Relaxed structures: BaUSi2O8

In BaUSi2O8, one Si atom in 4 was replaced by Ga, In or Sb. All runs used one cell of 24 atoms, in which the atoms and the lattice relaxed.

BaUSi2O8 (Cmcm), relaxed in r2SCAN:
{"group": "Cmcm", "cell": {"a": 5.692, "b": 16.421, "c": 7.656}, "sites": [["Ba", "4c", 0, 0.2901, 0.25], ["O", "4a", 0, 0, 0], ["O", "4c", 0, 0.1065, 0.75], ["O", "4c", 0, 0.267, 0.75], ["O", "4c", 0, 0.4885, 0.75], ["O", "16h", 0.2307, 0.1405, 0.0365], ["Si", "8f", 0, 0.0957, 0.5409], ["U", "4c", 0, 0.3784, 0.75]]}

Ga substituting for Si in BaUSi2O8 (Cmcm), 1 in 4, spin-polarized, relaxed in PBEsol:
24
Lattice="-5.6363 0 0 0 -0.4947 -7.7205 -2.8182 -8.4627 -0.5462" pbc="T T T"
Ga -2.818 -7.445 -8.018
O -5.636 -0.757 -7.531
O -4.326 -3.105 -7.42
O -1.31 -3.105 -7.42
Ba -5.636 -5.537 -6.448
O -2.818 -6.84 -6.309
O -2.818 -0.724 -6.089
U -2.818 -2.506 -5.781
O -2.818 -4.3 -5.451
Si -2.818 -7.091 -4.727
O -2.818 -8.646 -4.333
O -7.101 -6.419 -4.114
O -4.172 -6.419 -4.114
O -4.278 -2.414 -4.11
O -1.359 -2.414 -4.11
Si -5.636 -1.766 -3.504
O -5.636 -4.507 -2.723
U -5.636 -6.356 -2.503
O -5.636 -8.179 -2.329
Ba -2.818 -3.592 -1.949
O -5.636 -1.976 -1.885
O -7.074 -5.925 -0.965
O -4.199 -5.925 -0.965
Si -5.636 -1.789 -0.26

Ga substituting for Si in BaUSi2O8 (Cmcm), 1 in 4, spin-polarized, relaxed in r2SCAN:
24
Lattice="-5.6708 0 0 0 -0.3274 -7.7116 -2.8354 -8.4519 -0.3629" pbc="T T T"
Ga -2.835 -7.316 -7.778
O -4.358 -2.943 -7.458
O -1.313 -2.943 -7.458
O -5.671 -0.63 -7.502
Ba -5.671 -5.317 -6.236
O -2.835 -6.747 -6.073
O -2.835 -0.548 -6.079
U -2.835 -2.331 -5.808
O -2.835 -4.12 -5.491
Si -2.835 -6.967 -4.496
O -2.835 -8.511 -4.081
O -4.332 -2.309 -4.131
O -1.339 -2.309 -4.131
O -7.172 -6.261 -3.892
O -4.17 -6.261 -3.892
Si -5.671 -1.65 -3.518
O -5.671 -4.487 -2.41
O -5.671 -8.179 -2.283
U -5.671 -6.345 -2.291
Ba -2.835 -3.566 -2.023
O -5.671 -1.916 -1.91
O -7.106 -6.024 -0.761
O -4.235 -6.024 -0.761
Si -5.671 -1.811 -0.287

In substituting for Si in BaUSi2O8 (Cmcm), 1 in 4, spin-polarized, relaxed in PBEsol:
24
Lattice="-5.6434 0 0 0 -0.5711 -7.6841 -2.8217 -8.7819 -0.6323" pbc="T T T"
In -2.822 -7.926 -8.147
O -4.326 -3.409 -7.432
O -1.317 -3.409 -7.432
O -5.643 -1.097 -7.364
Ba -5.643 -5.727 -6.451
O -2.822 -7.106 -6.304
O -2.822 -0.935 -6.236
U -2.822 -2.686 -5.799
O -2.822 -4.45 -5.323
Si -2.822 -7.422 -4.734
O -2.822 -8.987 -4.353
O -4.287 -2.444 -4.151
O -1.357 -2.444 -4.151
O -7.118 -6.742 -4.115
O -4.169 -6.742 -4.115
Si -5.643 -1.81 -3.529
O -5.643 -4.654 -2.951
U -5.643 -6.481 -2.559
O -5.643 -8.283 -2.179
Ba -2.822 -3.743 -2.017
O -5.643 -2.089 -1.911
O -7.061 -5.963 -1.054
O -4.226 -5.963 -1.054
Si -5.643 -2.007 -0.278

In substituting for Si in BaUSi2O8 (Cmcm), 1 in 4, spin-polarized, relaxed in r2SCAN:
24
Lattice="-5.6706 0 0 0 -0.5344 -7.6944 -2.8353 -8.8018 -0.5896" pbc="T T T"
In -2.835 -7.909 -8.079
O -4.355 -3.356 -7.469
O -1.316 -3.356 -7.469
O -5.671 -1.061 -7.426
Ba -5.671 -5.664 -6.369
O -2.835 -7.118 -6.231
O -2.835 -0.877 -6.243
U -2.835 -2.63 -5.828
O -2.835 -4.391 -5.361
Si -2.835 -7.427 -4.667
O -2.835 -8.987 -4.295
O -4.325 -2.421 -4.17
O -1.345 -2.421 -4.17
O -7.169 -6.743 -4.049
O -4.172 -6.743 -4.049
Si -5.671 -1.788 -3.544
O -5.671 -4.698 -2.893
U -5.671 -6.519 -2.495
O -5.671 -8.329 -2.165
Ba -2.835 -3.739 -2.049
O -5.671 -2.093 -1.935
O -7.086 -6.01 -0.996
O -4.255 -6.01 -0.996
Si -5.671 -2.009 -0.308

Sb substituting for Si in BaUSi2O8 (Cmcm), 1 in 4, spin-polarized, relaxed in PBEsol:
24
Lattice="-5.7463 0 0 0 -0.034 -7.5001 -2.8731 -8.6 -0.0319" pbc="T T T"
O -4.409 -2.865 -7.219
O -1.337 -2.865 -7.219
O -5.746 -0.649 -6.76
O -2.873 -0.438 -5.99
Ba -5.746 -4.988 -5.805
O -2.873 -6.753 -5.729
U -2.873 -2.2 -5.606
O -2.873 -3.987 -5.188
Si -2.873 -6.906 -4.126
O -4.407 -2.145 -3.969
O -1.339 -2.145 -3.969
O -2.873 -8.434 -3.616
O -7.308 -6.102 -3.592
O -4.185 -6.102 -3.592
Si -5.746 -1.443 -3.365
O -5.746 -4.432 -2.1
Ba -2.873 -3.69 -2.079
U -5.746 -6.299 -2.045
O -5.746 -8.116 -1.937
O -5.746 -1.635 -1.736
O -7.195 -6.031 -0.398
O -4.297 -6.031 -0.398
Si -5.746 -1.996 -0.157
Sb -2.873 -7.341 -0.039

Sb substituting for Si in BaUSi2O8 (Cmcm), 1 in 4, spin-polarized, relaxed in r2SCAN:
24
Lattice="-5.7799 0 0 0 -0.0252 -7.517 -2.8899 -8.5951 -0.0219" pbc="T T T"
O -4.444 -2.812 -7.25
O -1.336 -2.812 -7.25
O -5.78 -0.608 -6.818
O -2.89 -0.406 -5.958
Ba -5.78 -4.959 -5.764
O -2.89 -6.758 -5.722
U -2.89 -2.171 -5.62
O -2.89 -3.959 -5.244
Si -2.89 -6.922 -4.126
O -4.448 -2.154 -3.983
O -1.332 -2.154 -3.983
O -2.89 -8.452 -3.641
O -7.361 -6.135 -3.584
O -4.199 -6.135 -3.584
Si -5.78 -1.454 -3.38
O -5.78 -4.465 -2.126
U -5.78 -6.318 -2.035
Ba -2.89 -3.666 -2.039
O -5.78 -8.129 -1.908
O -5.78 -1.65 -1.757
O -7.237 -6.021 -0.372
O -4.323 -6.021 -0.372
Si -5.78 -1.968 -0.174
Sb -2.89 -7.303 -0.022
